Relaxed structures: WMoS2Se2

In WMoS2Se2, one Se atom in 8 (next to 3 Mo) was replaced by P, Cl or I. All runs used one cell of 24 atoms, in which the atoms and the lattice relaxed.

P substituting for Se (next to 3 Mo) in WMoS2Se2 (P3m1), 1 in 8, relaxed in PBE+D3(BJ) (VASP):
{"group": "P3m1", "cell": {"a": 6.434, "c": 12.202}, "sites": [["Mo", "1b", "1/3", "2/3", 0.748], ["Mo", "3d", 0.33, 0.165, 0.7471], ["P", "1a", 0, 0, 0.8752], ["S", "1a", 0, 0, 0.6205], ["S", "1b", "1/3", "2/3", 0.1183], ["S", "3d", 0.0026, 0.5013, 0.623], ["S", "3d", 0.331, 0.1655, 0.1178], ["Se", "1b", "1/3", "2/3", 0.3846], ["Se", "3d", 0.334, 0.167, 0.3851], ["Se", "3d", 0.5005, 0.001, 0.8866], ["W", "1a", 0, 0, 0.2443], ["W", "3d", 0.5002, 0.0005, 0.2433]]}

Cl substituting for Se (next to 3 Mo) in WMoS2Se2 (P3m1), 1 in 8, spin-polarized, relaxed in PBE+D3(BJ) (VASP):
{"group": "P3m1", "cell": {"a": 6.407, "c": 12.388}, "sites": [["Cl", "1a", 0, 0, 0.8829], ["Mo", "1b", "1/3", "2/3", 0.7447], ["Mo", "3d", 0.3322, 0.1661, 0.7454], ["S", "1a", 0, 0, 0.6212], ["S", "1b", "1/3", "2/3", 0.12], ["S", "3d", 0.3332, 0.1666, 0.1199], ["S", "3d", 0.5022, 0.0044, 0.6219], ["Se", "1b", "1/3", "2/3", 0.3844], ["Se", "3d", 0.0019, 0.5009, 0.8846], ["Se", "3d", 0.3332, 0.1666, 0.3842], ["W", "1a", 0, 0, 0.2446], ["W", "3d", 0.0001, 0.5001, 0.2446]]}

I substituting for Se (next to 3 Mo) in WMoS2Se2 (P3m1), 1 in 8, relaxed in PBE+D3(BJ) (VASP):
{"group": "P3m1", "cell": {"a": 6.444, "c": 12.551}, "sites": [["I", "1a", 0, 0, 0.9025], ["Mo", "1b", "1/3", "2/3", 0.7406], ["Mo", "3d", 0.3378, 0.1689, 0.7399], ["S", "1a", 0, 0, 0.6214], ["S", "1b", "1/3", "2/3", 0.1243], ["S", "3d", 0.3349, 0.1675, 0.1251], ["S", "3d", 0.5008, 0.0016, 0.6182], ["Se", "1b", "1/3", "2/3", 0.385], ["Se", "3d", 0.0007, 0.5003, 0.8776], ["Se", "3d", 0.333, 0.1665, 0.3846], ["W", "1a", 0, 0, 0.2471], ["W", "3d", 0.0008, 0.5004, 0.2476]]}
